Relaxed structures: FeCoNi

Films of FeCoNi with (100) faces were cut to different thicknesses. Each has the bulk's composition, and bare surfaces. The in-plane lattice was held at the bulk's, and all atoms relaxed.

The (100) surface of FeCoNi (I4mm), 3.7 Å film, spin-polarized, relaxed in PBE (Quantum ESPRESSO):
9
Lattice="10.8454 0 0 0 2.492 0 0 0 15.4908" pbc="T T F"
Fe 1.857 1.246 6.597
Ni 5.403 1.246 6.553
Co 9.006 1.246 6.639
Ni 0.002 0 7.745
Co 3.683 0 7.745
Fe 7.164 0 7.745
Fe 1.857 1.246 8.893
Ni 5.403 1.246 8.938
Co 9.006 1.246 8.852

The (100) surface of FeCoNi (I4mm), 5.0 Å film, spin-polarized, relaxed in PBE (Quantum ESPRESSO):
12
Lattice="10.8454 0 0 0 2.492 0 0 0 16.7362" pbc="T T F"
Fe 1.968 1.246 6.622
Ni 5.347 1.246 6.566
Co 8.946 1.246 6.634
Ni 0.028 0 7.502
Fe 7.1 0 7.695
Co 3.723 0 7.808
Co 9.146 1.246 8.928
Fe 1.677 1.246 9.041
Ni 5.451 1.246 9.234
Co 3.524 0 10.102
Fe 7.391 0 10.114
Ni 10.77 0 10.17

The (100) surface of FeCoNi (I4mm), 6.2 Å film, spin-polarized, relaxed in PBE (Quantum ESPRESSO):
15
Lattice="10.8454 0 0 0 2.492 0 0 0 17.9816" pbc="T T F"
Fe 1.852 1.246 6.592
Ni 5.396 1.246 6.578
Co 9.001 1.246 6.645
Ni -0.001 0 7.671
Co 3.656 0 7.721
Fe 7.196 0 7.676
Fe 1.781 1.246 8.991
Ni 5.427 1.246 8.991
Co 9.09 1.246 8.991
Ni -0.001 0 10.31
Co 3.656 0 10.26
Fe 7.196 0 10.306
Co 9.001 1.246 11.336
Fe 1.852 1.246 11.39
Ni 5.396 1.246 11.403
